Computed properties of Ga3Al2As3P2 (Cm)

Ga3Al2As3P2 was modelled from Ga3Al2P5 (Cm; itself made from GaP by substitution) by replacing 60% of the P by As in an ordered pattern.

The geometry is from LDA (VASP, 450 eV cutoff) under symmetry constraints. Single-point runs followed with the hybrid HSE06@PBE (GPAW). Values from the machine-learned potential PET-OMAD-S follow a separate relaxation.

Computing times, on virtual CPUs of a shared server
Method | k-points | One run
LDA (VASP) | 7×7×7 | not given
r2SCAN (GPAW) | 7×7×7 | 12 min on 6 CPUs
HSE06@PBE (GPAW) | 4×4×4 | 13 min on 2 CPUs
PET-OMAD-S | n/a | under 1 s on 1 CPU
One run is the wall time to compute the 10-atom cell from scratch, at fixed geometry with those k-points, plus any analysis of its bands, orbitals and charges, which differs between methods.

The formation energy's elemental references include orthorhombic P.

data_Ga3Al2As3P2
_symmetry_space_group_name_H-M 'Cm'
_symmetry_Int_Tables_number 8
_cell_length_a 12.993
_cell_length_b 3.917
_cell_length_c 9.595
_cell_angle_alpha 90
_cell_angle_beta 119.52
_cell_angle_gamma 90
loop_
_atom_site_label
_atom_site_fract_x
_atom_site_fract_y
_atom_site_fract_z
Al1 0.0002 0 0.0096
Al2 0.404 0 0.6012
As1 0.7991 0 0.448
As2 0.3996 0 0.8522
P1 0.0018 0 0.2562
P2 0.5995 0 0.6467
As3 0.1999 0 0.0468
Ga1 0.5967 0 0.4002
Ga2 0.1947 0 0.7902
Ga3 0.8045 0 0.1988

Al has 3 As at 2.42 to 2.44 and 1 P at 2.36 Å.

At 0 K, PET-OMAD-S finds no imaginary vibration in a supercell of 40 atoms. Its LDA energy of mixing from Ga3Al2P5 and Ga3Al2As5 in the Cm structure is +8 meV/atom.

Property | Method and value
Band gap (eV) | LDA gives 1.29, HSE06@PBE gives 2.05
Formation energy (eV/atom) | LDA gives −0.412, PET-OMAD-S gives −0.394
Volume per atom (Å³) | LDA gives 21.25, PET-OMAD-S gives 21.72
Bulk modulus (GPa) | PET-OMAD-S gives 71
Harmonic-mean hole mass (m_e) | LDA gives 0.20

In LDA the gap is indirect; the valence edge is mainly As p and P p.